Relaxed structures: TiO

In TiO, one Ti atom in 18 (6-fold site) was replaced by Ca, Ni or Pd. All runs used one cell of 36 atoms, in which the atoms and the lattice relaxed.

Ca substituting for Ti (6-fold site) in TiO (P-62m), 1 in 18, relaxed in r2SCAN:
{"group": "R3", "cell": {"a": 8.693, "c": 17.298}, "sites": [["Ca", "3a", 0, 0, 0.0831], ["O", "9b", 0.0714, 0.8687, 0.8329], ["O", "9b", 0.0717, 0.8697, 0.6672], ["O", "9b", 0.0724, 0.8711, 0.5006], ["O", "9b", 0.0731, 0.862, 0.995], ["O", "9b", 0.0733, 0.8709, 0.333], ["O", "9b", 0.0743, 0.863, 0.1712], ["Ti", "3a", 0, 0, 0.2505], ["Ti", "3a", 0, 0, 0.4167], ["Ti", "3a", 0, 0, 0.584], ["Ti", "3a", 0, 0, 0.7502], ["Ti", "3a", 0, 0, 0.9154], ["Ti", "9b", 0.0002, 0.3344, 0.1672], ["Ti", "9b", 0.0002, 0.3339, 0.9995], ["Ti", "9b", 0.0009, 0.6622, 0.0833], ["Ti", "9b", 0.0024, 0.6672, 0.25]]}

Ca substituting for Ti (6-fold site) in TiO (P-62m), 1 in 18, relaxed in PBEsol:
{"group": "R3", "cell": {"a": 8.648, "c": 17.134}, "sites": [["Ca", "3a", 0, 0, 0.7497], ["O", "9b", 0.0711, 0.8685, 0.4995], ["O", "9b", 0.0713, 0.8696, 0.334], ["O", "9b", 0.0717, 0.8708, 0.1672], ["O", "9b", 0.0726, 0.8705, 0.9997], ["O", "9b", 0.0727, 0.8618, 0.6617], ["O", "9b", 0.0739, 0.8628, 0.8378], ["Ti", "3a", 0, 0, 0.0833], ["Ti", "3a", 0, 0, 0.2508], ["Ti", "3a", 0, 0, 0.4169], ["Ti", "3a", 0, 0, 0.5821], ["Ti", "3a", 0, 0, 0.9171], ["Ti", "9b", 0.0002, 0.3345, 0.8339], ["Ti", "9b", 0.0003, 0.334, 0.6661], ["Ti", "9b", 0.0012, 0.6631, 0.75], ["Ti", "9b", 0.0025, 0.6672, 0.9167]]}

Ca substituting for Ti (6-fold site) in TiO (P-62m), 1 in 18, relaxed in HSE06:
{"group": "R3", "cell": {"a": 8.645, "c": 17.227}, "sites": [["Ca", "3a", 0, 0, 0.0831], ["O", "9b", 0.0718, 0.8688, 0.8329], ["O", "9b", 0.072, 0.8699, 0.6672], ["O", "9b", 0.0726, 0.8711, 0.5007], ["O", "9b", 0.0735, 0.8623, 0.995], ["O", "9b", 0.0735, 0.8708, 0.333], ["O", "9b", 0.0747, 0.8632, 0.1712], ["Ti", "3a", 0, 0, 0.2506], ["Ti", "3a", 0, 0, 0.4167], ["Ti", "3a", 0, 0, 0.584], ["Ti", "3a", 0, 0, 0.7502], ["Ti", "3a", 0, 0, 0.9153], ["Ti", "9b", 0.0002, 0.3345, 0.1671], ["Ti", "9b", 0.0003, 0.333, 0.3329], ["Ti", "9b", 0.0006, 0.6617, 0.0834], ["Ti", "9b", 0.0023, 0.6672, 0.25]]}

Pd substituting for Ti (6-fold site) in TiO (P-62m), 1 in 18, relaxed in r2SCAN:
{"group": "R3", "cell": {"a": 8.671, "c": 17.386}, "sites": [["O", "9b", 0.0723, 0.8673, 0.8321], ["O", "9b", 0.0725, 0.8717, 0.4994], ["O", "9b", 0.0732, 0.8691, 0.6689], ["O", "9b", 0.0739, 0.8711, 0.3335], ["O", "9b", 0.0758, 0.8586, 0.9908], ["O", "9b", 0.078, 0.8603, 0.1751], ["Pd", "3a", 0, 0, 0.0825], ["Ti", "3a", 0, 0, 0.25], ["Ti", "3a", 0, 0, 0.4162], ["Ti", "3a", 0, 0, 0.5844], ["Ti", "3a", 0, 0, 0.7507], ["Ti", "3a", 0, 0, 0.9156], ["Ti", "9b", 0.0006, 0.6735, 0.5834], ["Ti", "9b", 0.0006, 0.3355, 0.6652], ["Ti", "9b", 0.0014, 0.3342, 0.1684], ["Ti", "9b", 0.0077, 0.6733, 0.0833]]}

Pd substituting for Ti (6-fold site) in TiO (P-62m), 1 in 18, relaxed in PBEsol:
{"group": "R3", "cell": {"a": 8.629, "c": 17.208}, "sites": [["O", "9b", 0.0715, 0.8671, 0.8323], ["O", "9b", 0.0721, 0.8716, 0.4993], ["O", "9b", 0.0725, 0.8692, 0.6689], ["O", "9b", 0.0734, 0.8707, 0.3335], ["O", "9b", 0.0756, 0.8583, 0.9909], ["O", "9b", 0.0778, 0.8602, 0.1751], ["Pd", "3a", 0, 0, 0.0826], ["Ti", "3a", 0, 0, 0.2499], ["Ti", "3a", 0, 0, 0.4161], ["Ti", "3a", 0, 0, 0.5843], ["Ti", "3a", 0, 0, 0.7508], ["Ti", "3a", 0, 0, 0.9159], ["Ti", "9b", 0.0007, 0.6738, 0.5834], ["Ti", "9b", 0.0007, 0.3351, 0.6656], ["Ti", "9b", 0.0009, 0.3338, 0.1679], ["Ti", "9b", 0.007, 0.6735, 0.0833]]}

Pd substituting for Ti (6-fold site) in TiO (P-62m), 1 in 18, relaxed in HSE06:
{"group": "R3", "cell": {"a": 8.623, "c": 17.33}, "sites": [["O", "9b", 0.0728, 0.8671, 0.4987], ["O", "9b", 0.0728, 0.8719, 0.1661], ["O", "9b", 0.0736, 0.8689, 0.3356], ["O", "9b", 0.074, 0.8711, 0.0003], ["O", "9b", 0.0762, 0.8583, 0.6576], ["O", "9b", 0.0783, 0.8598, 0.8418], ["Pd", "3a", 0, 0, 0.749], ["Ti", "3a", 0, 0, 0.0829], ["Ti", "3a", 0, 0, 0.2511], ["Ti", "3a", 0, 0, 0.4174], ["Ti", "3a", 0, 0, 0.5822], ["Ti", "3a", 0, 0, 0.9167], ["Ti", "9b", 0.0004, 0.3356, 0.3313], ["Ti", "9b", 0.0008, 0.6732, 0.25], ["Ti", "9b", 0.0018, 0.3344, 0.8357], ["Ti", "9b", 0.0086, 0.6728, 0.75]]}
